Relaxed structures: In4Ga2P3As3

One point defect at a time was put into In4Ga2P3As3: As-on-P antisite (site 3 of 3); Ga-on-As antisite (next to 3 Ga and 1 In); In vacancy (site 1 of 4). The perfect cell has 24 atoms. Its lattice was held, and the atoms relaxed.

In4Ga2P3As3 (P1), relaxed in r2SCAN (VASP):
24
Lattice="0 8.2858 0 2.3949 -4.1429 -6.7769 -10.7694 2.0714 0.0027" pbc="T T T"
Ga 2.391 -0.002 -6.763
Ga 2.391 4.141 -6.763
In -1.17 -2.072 -6.712
In -1.17 2.071 -6.712
As -5.989 -2.07 -6.031
P 1.323 -2.073 -5.961
P -2.507 0 -6
As -5.989 2.073 -6.031
P 1.323 2.07 -5.961
P -2.507 4.143 -6
In -2.41 0 -3.473
In -2.41 4.143 -3.473
In -9.501 -0.001 -3.375
In -6.046 2.071 -3.376
In -9.501 4.142 -3.375
In -6.046 6.214 -3.376
As -0.01 -0.001 -2.453
As -3.606 2.071 -2.529
As -0.01 4.142 -2.453
As -3.606 6.214 -2.529
P -7.165 4.143 -2.412
P -7.165 8.286 -2.412
Ga -7.178 4.146 -0.033
Ga -7.178 8.289 -0.033

In4Ga2P3As3 (P1), relaxed in PBEsol (VASP):
24
Lattice="0 8.2588 0 2.3839 -4.1294 -6.7511 -10.7271 2.0647 0.0002" pbc="T T T"
In -1.163 -2.064 -6.681
Ga 2.372 0 -6.732
In -1.163 2.065 -6.681
Ga 2.372 4.129 -6.732
As -5.969 -2.065 -6.011
P -2.497 0 -5.985
As -5.969 2.064 -6.011
P -2.497 4.13 -5.985
P 1.315 -2.065 -5.936
P 1.315 2.065 -5.936
In -2.4 0 -3.468
In -2.4 4.13 -3.468
In -9.462 -0.001 -3.366
In -6.025 2.065 -3.366
In -9.462 4.129 -3.366
In -6.025 6.194 -3.366
As -3.591 2.065 -2.519
As -3.591 6.194 -2.519
As -0.011 -0.001 -2.444
P -7.135 4.13 -2.404
As -0.011 4.129 -2.444
P -7.135 8.259 -2.404
Ga -7.15 4.129 -0.033
Ga -7.15 8.259 -0.033

A neutral As-on-P antisite (site 3 of 3) in In4Ga2P3As3 (P1), 24-atom cell, relaxed in r2SCAN (VASP):
24
Lattice="0 8.2858 0 2.3949 -4.1429 -6.7769 -10.7694 2.0714 0.0027" pbc="T T T"
Ga -8.356 2.026 -6.773
In -1.168 -2.074 -6.717
In -1.228 2.075 -6.727
As -5.987 -2.061 -6.037
P 1.322 -2.073 -5.96
P -2.504 -0.011 -5.991
As -5.975 2.062 -6.034
As 1.319 2.072 -5.96
P -2.525 4.155 -6
In -2.408 0.002 -3.467
In -2.412 4.141 -3.472
In -9.496 -0.002 -3.373
In -6.05 2.072 -3.38
In -6.052 6.214 -3.387
In -9.493 4.143 -3.325
As -0.009 -0.003 -2.455
As -3.609 2.071 -2.532
As -0.012 4.144 -2.455
As -3.614 6.215 -2.541
P -7.149 4.143 -2.397
P -7.162 8.285 -2.413
Ga -10.756 2.116 0.001
Ga -7.157 4.138 -0.022
Ga -7.189 8.293 -0.036

A neutral As-on-P antisite (site 3 of 3) in In4Ga2P3As3 (P1), 24-atom cell, relaxed in PBEsol (VASP):
24
Lattice="0 8.2588 0 2.3839 -4.1294 -6.7511 -10.7271 2.0647 0.0002" pbc="T T T"
In -1.16 -2.066 -6.686
Ga -8.334 -2.016 -6.749
Ga -8.327 2.017 -6.748
In -1.223 2.068 -6.697
As -5.966 -2.055 -6.017
P -2.494 -0.012 -5.974
As -5.952 2.056 -6.014
P -2.514 4.143 -5.982
P 1.315 -2.064 -5.935
As 1.314 2.065 -5.938
In -2.4 0.001 -3.46
In -2.404 4.127 -3.465
In -9.457 -0.002 -3.363
In -6.03 2.066 -3.371
In -6.032 6.193 -3.377
In -9.455 4.128 -3.316
As -3.597 2.064 -2.52
As -3.601 6.194 -2.53
As -0.012 -0.004 -2.446
P -7.121 4.13 -2.389
As -0.014 4.13 -2.448
P -7.133 8.258 -2.406
Ga -7.13 4.124 -0.022
Ga -7.159 8.267 -0.035

A neutral Ga-on-As antisite (next to 3 Ga and 1 In) in In4Ga2P3As3 (P1), 24-atom cell, relaxed in r2SCAN (VASP):
24
Lattice="0 8.2858 0 2.3949 -4.1429 -6.7769 -10.7694 2.0714 0.0027" pbc="T T T"
In -1.112 -2.088 -6.717
Ga -8.385 2.086 -6.691
In -1.17 2.083 -6.718
Ga 2.38 4.143 -6.747
Ga -6.012 2.066 -6.125
As -5.977 -2.072 -6.043
P -2.448 -0.027 -6.01
P -2.487 4.163 -6.023
P 1.326 -2.083 -5.941
P 1.288 2.093 -5.944
In -2.403 -0.002 -3.476
In -2.422 4.141 -3.496
In -6.071 2.069 -3.391
In -9.532 4.167 -3.362
In -6.051 6.212 -3.393
In -9.539 8.264 -3.364
As -3.629 2.068 -2.543
As -3.615 6.214 -2.538
As -0.011 0.003 -2.439
P -7.179 4.149 -2.406
As -0.057 4.143 -2.412
P -7.187 8.274 -2.414
Ga -7.095 4.141 -0.012
Ga -7.12 8.294 -0.028

A neutral Ga-on-As antisite (next to 3 Ga and 1 In) in In4Ga2P3As3 (P1), 24-atom cell, relaxed in PBEsol (VASP):
24
Lattice="0 8.2588 0 2.3839 -4.1294 -6.7511 -10.7271 2.0647 0.0002" pbc="T T T"
In -1.097 -2.082 -6.685
Ga -8.35 2.083 -6.66
In -1.162 2.075 -6.689
Ga 2.366 4.129 -6.717
Ga -5.98 2.062 -6.11
As -5.954 -2.064 -6.022
P -2.436 -0.029 -5.993
P -2.476 4.15 -6.009
P 1.328 -2.073 -5.913
P 1.284 2.087 -5.917
In -2.397 0 -3.468
In -2.417 4.123 -3.493
In -6.056 2.061 -3.398
In -6.034 6.191 -3.38
In -9.505 8.233 -3.353
In -9.494 4.156 -3.35
As -3.627 2.061 -2.531
As -3.601 6.191 -2.528
As -0.014 0.003 -2.431
P -7.151 4.133 -2.398
As -0.066 4.128 -2.397
P -7.162 8.249 -2.407
Ga -7.066 4.127 -0.01
Ga -7.091 8.27 -0.03

A neutral In vacancy (site 1 of 4) in In4Ga2P3As3 (P1), 24-atom cell, relaxed in r2SCAN (VASP):
23
Lattice="0 8.2858 0 2.3949 -4.1429 -6.7769 -10.7694 2.0714 0.0027" pbc="T T T"
In -1.222 -2.086 -6.716
As -5.982 2.077 -6.05
P 1.384 2.079 -6.072
As -5.98 -2.065 -5.971
P 1.312 -2.063 -6.01
P -2.532 0.013 -6.016
P -2.51 4.083 -6.03
In -2.473 -0.109 -3.465
In 1.245 2.082 -3.525
In -2.478 4.228 -3.488
In -9.503 0 -3.422
In -6.054 2.078 -3.388
In -5.923 6.218 -3.275
As -3.591 2.067 -2.55
As -0.009 0.021 -2.496
As -0.028 4.136 -2.512
P -7.187 4.153 -2.427
P -7.169 8.289 -2.412
As -3.578 6.198 -2.058
Ga 0.001 0 -0.012
Ga -7.159 4.128 -0.03
Ga -0.007 4.16 -0.035
Ga -7.148 8.313 -0.02

A neutral In vacancy (site 1 of 4) in In4Ga2P3As3 (P1), 24-atom cell, relaxed in PBEsol (VASP):
23
Lattice="0 8.2588 0 2.3839 -4.1294 -6.7511 -10.7271 2.0647 0.0002" pbc="T T T"
In -1.249 -2.074 -6.664
Ga -8.34 6.178 -6.749
P 1.275 2.073 -6.102
P 1.298 -2.059 -5.998
P -2.479 0.088 -6.025
As -5.961 2.07 -6.033
P -2.461 4.009 -6.036
As -5.941 -2.063 -5.944
In 1.239 2.075 -3.556
In -2.484 -0.14 -3.467
In -2.494 4.253 -3.488
In -9.456 -0.005 -3.426
In -6.023 2.074 -3.377
In -5.866 6.191 -3.254
As -0.019 0.02 -2.488
As -3.563 2.063 -2.532
As -0.043 4.118 -2.503
P -7.169 4.142 -2.426
P -7.132 8.255 -2.406
As -3.559 6.181 -1.912
Ga -7.112 4.113 -0.032
Ga -0.017 4.16 -0.023
Ga -7.096 8.282 -0.017
